Computed properties of MoCu5Al4 (P4/mmm)

MoCu5Al4 was derived from MoCo5Al4 (P4/mmm) by replacing Co by Cu.

How was it computed?
VASP relaxed the cell in r2SCAN, with PBE PAW potentials (Al, Cu, Mo_sv), a 500 eV cutoff, Gaussian smearing of 0.1 eV. A copy was also relaxed with LDA (VASP).

Computing times, on virtual CPUs of a shared Intel Xeon server
Method | k-points | One run
r2SCAN (VASP) | 11×11×2 | not given
r2SCAN (GPAW) | 11×11×2 | 1.9 min on 8 CPUs
LDA (VASP) | 11×11×2 | not given
rSCAN (VASP) | 11×11×2 | not given
HSE06 (VASP) | 12×12×2 | not given
HSEsol (VASP) | 12×12×2 | not given
One run is the wall time to compute the 10-atom cell from scratch, at fixed geometry with those k-points, plus any analysis of its bands, orbitals and charges, which differs between methods. HSE06 (VASP) takes its exact exchange from every second k-point along each axis. HSEsol (VASP) takes its exact exchange from every second k-point along each axis.

The density of states is a broadened average over interpolated bands, and can be 20% or more from the value at the Fermi level itself.

Where are the atoms?
Tetragonal, P4/mmm (No. 123), with a = 2.851 Å, c = 15.921 Å
Al 2g (0, 0, 0.2038), 2g (0, 0, 0.4009)
Cu 1d (1/2, 1/2, 1/2), 2h (1/2, 1/2, 0.1126), 2h (1/2, 1/2, 0.3020)
Mo 1a (0, 0, 0)

What does the calculation predict?
Property | r2SCAN | LDA
Formation energy (eV/atom) | −0.109 | −0.107
Volume per atom (Å³) | 12.94 | 12.56
Density of states at E_F (states/eV per atom) | 0.23 | 0.25

It has no band gap in r2SCAN, and the states at the Fermi level are mainly Mo d and Cu d. It has none in HSE06 or HSEsol either. mBEEF in the program VASP has no result, as its relaxation didn't settle in 14 steps. The machine-learned potential SevenNet-l3i5 has no result, as it relaxes the crystal to another structure.